Relaxed structures: Hf8N5

In Hf8N5, one N atom in 10 (site 3 of 4) was replaced by C or P. All runs used one cell of 26 atoms, in which the atoms and the lattice relaxed.

C substituting for N (site 3 of 4) in Hf8N5 (P-4m2), 1 in 10, relaxed in r2SCAN (VASP):
26
Lattice="4.5199 4.4692 0 -4.5199 4.4692 0 0 -4.4692 9.1702" pbc="T T T"
N -2.26 2.238 0.006
N 2.26 2.231 0.006
N -4.514 4.469 0.005
N -0.006 4.469 0.005
Hf 0 2.235 0.114
Hf 0 6.704 0.114
Hf 0 0 2.35
Hf -2.26 2.23 2.251
N 0 2.235 2.254
Hf 2.26 2.24 2.251
Hf 0 4.469 2.35
N 0 6.704 2.254
Hf 0 2.235 4.466
Hf 0 6.704 4.466
N -0.002 0 4.584
N 0.002 4.469 4.584
Hf -2.26 0 4.679
Hf 2.26 0 4.661
Hf 0.002 0 6.818
Hf -0.002 4.469 6.818
N -2.26 0 6.921
C 2.26 0 6.899
Hf -2.26 2.227 6.929
Hf 2.26 2.242 6.929
Hf -2.26 0 9.086
Hf 2.26 0 9.069

C substituting for N (site 3 of 4) in Hf8N5 (P-4m2), 1 in 10, relaxed in PBEsol (VASP):
26
Lattice="4.4921 4.4583 0 -4.4921 4.4583 0 0 -4.4583 9.1031" pbc="T T T"
N -2.246 2.232 0.004
N 2.246 2.227 0.004
N -4.488 4.458 0.003
N -0.004 4.458 0.003
Hf 0 2.229 0.115
Hf 0 6.687 0.115
Hf -2.246 2.225 2.225
N 0 2.229 2.249
Hf 2.246 2.234 2.225
N 0 6.687 2.249
Hf -0.001 0 2.324
Hf 0.001 4.458 2.324
Hf 0 2.229 4.434
Hf 0 6.687 4.434
N -0.001 0 4.548
N 0.001 4.458 4.548
Hf 2.246 0 4.632
Hf -2.246 0 4.651
Hf 0 0 6.776
C 2.246 0 6.844
Hf 0 4.458 6.776
N -2.246 0 6.859
Hf -2.246 2.223 6.886
Hf 2.246 2.235 6.886
Hf -2.246 0 9.013
Hf 2.246 0 9.006

P substituting for N (site 3 of 4) in Hf8N5 (P-4m2), 1 in 10, relaxed in r2SCAN (VASP):
26
Lattice="4.5979 4.5276 0 -4.5979 4.5276 0 0 -4.5276 9.1788" pbc="T T T"
N 0.007 0 0.039
N 2.299 2.247 0.034
N -2.299 2.281 0.034
N -0.007 4.528 0.039
Hf 2.299 4.528 0.02
Hf 0 2.264 0.122
Hf 0 6.791 0.122
Hf -0.033 0 2.349
Hf 2.299 2.247 2.268
Hf -2.299 2.281 2.268
N 0 2.264 2.252
Hf 0.033 4.528 2.349
N 0 6.791 2.252
Hf -2.299 4.528 4.403
Hf 0 2.264 4.455
Hf 0 6.791 4.455
N -0.024 0 4.566
N 0.024 4.528 4.566
Hf -2.299 0 4.665
Hf -0.119 0 6.825
P 2.299 0 6.809
Hf 0.119 4.528 6.825
N -2.299 0 6.954
Hf -2.299 2.153 6.979
Hf 2.299 2.375 6.979
Hf -2.299 0 9.158

P substituting for N (site 3 of 4) in Hf8N5 (P-4m2), 1 in 10, relaxed in PBEsol (VASP):
26
Lattice="4.5669 4.5147 0 -4.5669 4.5147 0 0 -4.5147 9.1161" pbc="T T T"
N 0.007 0 0.033
N 2.283 2.244 0.03
N -2.283 2.271 0.03
N -0.007 4.515 0.033
Hf 2.283 4.515 0.023
Hf 0 2.257 0.123
Hf 0 6.772 0.123
Hf 2.283 2.247 2.242
Hf -2.283 2.268 2.242
N 0 2.257 2.249
N 0 6.772 2.249
Hf -0.03 0 2.325
Hf 0.03 4.515 2.325
Hf 0 2.257 4.428
Hf -2.283 4.515 4.377
Hf 0 6.772 4.428
N -0.021 0 4.536
N 0.021 4.515 4.536
Hf -2.283 0 4.639
Hf -0.119 0 6.786
P 2.283 0 6.762
Hf 0.119 4.515 6.786
N -2.283 0 6.894
Hf -2.283 2.145 6.937
Hf 2.283 2.37 6.937
Hf -2.283 0 9.088
